Relaxed structures: HfZr3S4Se4

In HfZr3S4Se4, every Hf atom was replaced by Ti or Sn. Each began in the structure of HfZr3S4Se4, and the atoms and the lattice relaxed within its symmetry.

HfZr3S4Se4 (P3m1), relaxed in r2SCAN+D3(BJ) (VASP):
{"group": "P3m1", "cell": {"a": 7.431, "c": 6.017}, "sites": [["Hf", "1a", 0, 0, 0.011], ["S", "1c", "2/3", "1/3", 0.2448], ["S", "3d", 0.1645, 0.3289, 0.2423], ["Se", "1b", "1/3", "2/3", 0.7441], ["Se", "3d", 0.3314, 0.1657, 0.7445], ["Zr", "3d", 0.5001, 0.0002, 0.0133]]}

HfZr3S4Se4 (P3m1), relaxed in rev-vdW-DF2 (VASP):
{"group": "P3m1", "cell": {"a": 7.401, "c": 5.99}, "sites": [["Hf", "1a", 0, 0, 0.0118], ["S", "1c", "2/3", "1/3", 0.2493], ["S", "3d", 0.1647, 0.3295, 0.2471], ["Se", "1b", "1/3", "2/3", 0.7388], ["Se", "3d", 0.3318, 0.1659, 0.7391], ["Zr", "3d", 0.5001, 0.0002, 0.0138]]}

TiZr3S4Se4 (P3m1), relaxed in r2SCAN+D3(BJ) (VASP):
{"group": "P3m1", "cell": {"a": 7.337, "c": 5.968}, "sites": [["S", "1c", "2/3", "1/3", 0.2519], ["S", "3d", 0.1592, 0.3183, 0.2401], ["Se", "1b", "1/3", "2/3", 0.7401], ["Se", "3d", 0.3237, 0.1618, 0.7448], ["Ti", "1a", 0, 0, 0.0047], ["Zr", "3d", 0.0006, 0.5003, 0.0162]]}

TiZr3S4Se4 (P3m1), relaxed in rev-vdW-DF2 (VASP):
{"group": "P3m1", "cell": {"a": 7.303, "c": 5.942}, "sites": [["S", "1c", "2/3", "1/3", 0.2568], ["S", "3d", 0.1592, 0.3184, 0.2447], ["Se", "1b", "1/3", "2/3", 0.7343], ["Se", "3d", 0.3236, 0.1618, 0.7395], ["Ti", "1a", 0, 0, 0.0072], ["Zr", "3d", 0.0004, 0.5002, 0.0164]]}

SnZr3S4Se4 (P3m1), relaxed in rev-vdW-DF2 (VASP):
{"group": "P3m1", "cell": {"a": 7.492, "c": 6.032}, "sites": [["S", "1c", "2/3", "1/3", 0.2576], ["S", "3d", 0.1604, 0.3207, 0.2411], ["Se", "1b", "1/3", "2/3", 0.7571], ["Se", "3d", 0.3593, 0.1796, 0.7369], ["Sn", "1a", 0, 0, 0.9509], ["Zr", "3d", 0.0046, 0.5023, 0.0334]]}
